Relaxed structures: HgZn4Te5

The amount of Al in HgZn4Te5 was varied, by putting it in place of one Zn atom (site 4 of 4) in cells of 30 and 10 atoms. In each cell the atoms and the lattice relaxed.

Al substituting for Zn (site 4 of 4) in HgZn4Te5 (R3m), 8.33% Al, relaxed in PBE (VASP):
30
Lattice="0.0042 7.7644 -0.0003 6.7263 -3.8786 -0.0003 -2.2421 -1.2945 -18.0196" pbc="T T T"
Te 4.492 -2.597 -17.022
Te 2.236 1.291 -17.022
Te -0.003 5.188 -17.022
Al 0.002 0.001 -16.163
Zn 4.486 -0.001 -16.125
Zn 2.242 3.886 -16.125
Te -0.001 0 -13.49
Te 4.487 0.003 -13.476
Te 2.246 3.885 -13.476
Zn 2.272 -1.306 -12.647
Zn 0.005 2.621 -12.647
Zn 4.461 2.575 -12.643
Te 2.237 -1.287 -9.98
Te 0.004 2.581 -9.98
Te 4.496 2.596 -9.976
Zn 4.482 -2.578 -9.182
Zn 2.251 1.299 -9.176
Zn 0.009 5.171 -9.182
Te 4.48 -2.589 -6.505
Te 2.25 1.299 -6.497
Te -0.003 5.174 -6.505
Hg 0.004 0.002 -5.393
Hg 4.488 -0.006 -5.382
Hg 2.239 3.89 -5.382
Te -0.01 -0.006 -2.513
Te 4.496 -0.004 -2.506
Te 2.244 3.896 -2.506
Zn 2.24 -1.271 -1.765
Zn 0.019 2.576 -1.765
Zn 4.474 2.583 -1.768

Al substituting for Zn (site 4 of 4) in HgZn4Te5 (R3m), 25% Al, relaxed in PBE (VASP):
10
Lattice="4.5421 0 0 -2.2711 -3.9336 0 0 2.6224 -17.8846" pbc="T T T"
Te 2.271 1.311 -16.853
Al 0 0 -16.1
Te 0 0 -13.392
Zn 2.271 -1.311 -12.563
Te 2.271 -1.311 -9.898
Zn 2.271 1.311 -9.105
Te 0 -2.622 -6.432
Hg 0 0 -5.353
Te 0 0 -2.456
Zn 2.271 -1.311 -1.742
